Relaxed structures: Ge3Si

Biaxial strain was applied to Ge3Si in the (11-20) plane. Positive strain is tensile. The atoms and the rest of the lattice relaxed, so that the only stress is the imposed one.

Ge3Si (P-3m1), relaxed in LDA (GPAW):
{"group": "P-3m1", "cell": {"a": 3.925, "c": 12.941}, "sites": [["Ge", "2d", "1/3", "2/3", 0.0324], ["Ge", "2d", "1/3", "2/3", 0.2215], ["Ge", "2d", "1/3", "2/3", 0.5328], ["Si", "2d", "1/3", "2/3", 0.718]]}

Ge3Si (P-3m1), -1% biaxial strain in the (11-20) plane, relaxed in LDA (GPAW):
{"group": "C2/m", "cell": {"a": 6.73, "b": 3.946, "c": 12.812, "beta": 90.0}, "sites": [["Ge", "4i", 0.1676, 0.5, 0.9678], ["Ge", "4i", 0.1676, 0.5, 0.4674], ["Ge", "4i", 0.1677, 0.5, 0.7782], ["Si", "4i", 0.1673, 0.5, 0.2817]]}

Ge3Si (P-3m1), +1% biaxial strain in the (11-20) plane, relaxed in LDA (GPAW):
{"group": "C2/m", "cell": {"a": 6.866, "b": 3.906, "c": 13.071, "beta": 90.0}, "sites": [["Ge", "4i", 0.1658, 0.5, 0.7787], ["Ge", "4i", 0.1658, 0.5, 0.467], ["Ge", "4i", 0.1658, 0.5, 0.9674], ["Si", "4i", 0.166, 0.5, 0.2823]]}

Ge3Si (P-3m1), +2% biaxial strain in the (11-20) plane, relaxed in LDA (GPAW):
{"group": "C2/m", "cell": {"a": 6.934, "b": 3.89, "c": 13.2, "beta": 90.0}, "sites": [["Ge", "4i", 0.1651, 0.5, 0.7788], ["Ge", "4i", 0.1652, 0.5, 0.4669], ["Ge", "4i", 0.1652, 0.5, 0.9673], ["Si", "4i", 0.1656, 0.5, 0.2825]]}

Ge3Si (P-3m1), +2% biaxial strain in the (11-20) plane, other dimensions held, relaxed in LDA (GPAW):
{"group": "C2/m", "cell": {"a": 6.934, "b": 3.925, "c": 13.2, "beta": 90.0}, "sites": [["Ge", "4i", 0.1656, 0.5, 0.467], ["Ge", "4i", 0.1656, 0.5, 0.7787], ["Ge", "4i", 0.1656, 0.5, 0.9674], ["Si", "4i", 0.1659, 0.5, 0.2824]]}
